Relaxed structures: MnRh4CuGa2

In MnRh4CuGa2, every Rh atom was replaced by Ru, Ir or Au. Each began in the structure of MnRh4CuGa2, and the atoms and the lattice relaxed within its symmetry.

MnRh4CuGa2 (P4/mmm), spin-polarized, relaxed in LDA (GPAW):
{"group": "P4/mmm", "cell": {"a": 4.163, "c": 5.914}, "sites": [["Cu", "1d", 0.5, 0.5, 0.5], ["Ga", "1b", 0, 0, 0.5], ["Ga", "1c", 0.5, 0.5, 0], ["Mn", "1a", 0, 0, 0], ["Rh", "4i", 0, 0.5, 0.2492]]}

MnRu4CuGa2 (P4/mmm), spin-polarized, relaxed in LDA (GPAW):
{"group": "P4/mmm", "cell": {"a": 4.153, "c": 5.86}, "sites": [["Cu", "1d", 0.5, 0.5, 0.5], ["Ga", "1b", 0, 0, 0.5], ["Ga", "1c", 0.5, 0.5, 0], ["Mn", "1a", 0, 0, 0], ["Ru", "4i", 0, 0.5, 0.2478]]}

MnIr4CuGa2 (P4/mmm), spin-polarized, not the ground state, relaxed in LDA (GPAW):
{"group": "P4/mmm", "cell": {"a": 4.185, "c": 5.959}, "sites": [["Cu", "1d", 0.5, 0.5, 0.5], ["Ga", "1b", 0, 0, 0.5], ["Ga", "1c", 0.5, 0.5, 0], ["Ir", "4i", 0, 0.5, 0.2482], ["Mn", "1a", 0, 0, 0]]}

MnAu4CuGa2 (P4/mmm), spin-polarized, not the ground state, unstable to distortion according to a learned potential, relaxed in LDA (GPAW):
{"group": "P4/mmm", "cell": {"a": 4.543, "c": 5.871}, "sites": [["Au", "4i", 0, 0.5, 0.2508], ["Cu", "1d", 0.5, 0.5, 0.5], ["Ga", "1b", 0, 0, 0.5], ["Ga", "1c", 0.5, 0.5, 0], ["Mn", "1a", 0, 0, 0]]}

MnAu4CuGa2 (P4/mmm), held on the lattice of MnRh4CuGa2, spin-polarized, relaxed in PBEsol (VASP) (doubtful):
{"group": "P4/mmm", "cell": {"a": 4.196, "c": 5.953}, "sites": [["Au", "4i", 0, 0.5, 0.2518], ["Cu", "1d", 0.5, 0.5, 0.5], ["Ga", "1b", 0, 0, 0.5], ["Ga", "1c", 0.5, 0.5, 0], ["Mn", "1a", 0, 0, 0]]}

MnAu4CuGa2 (P4/mmm), held on the lattice of MnRh4CuGa2, spin-polarized, relaxed in LDA (GPAW):
{"group": "P4/mmm", "cell": {"a": 4.163, "c": 5.914}, "sites": [["Au", "4i", 0, 0.5, 0.2516], ["Cu", "1d", 0.5, 0.5, 0.5], ["Ga", "1b", 0, 0, 0.5], ["Ga", "1c", 0.5, 0.5, 0], ["Mn", "1a", 0, 0, 0]]}
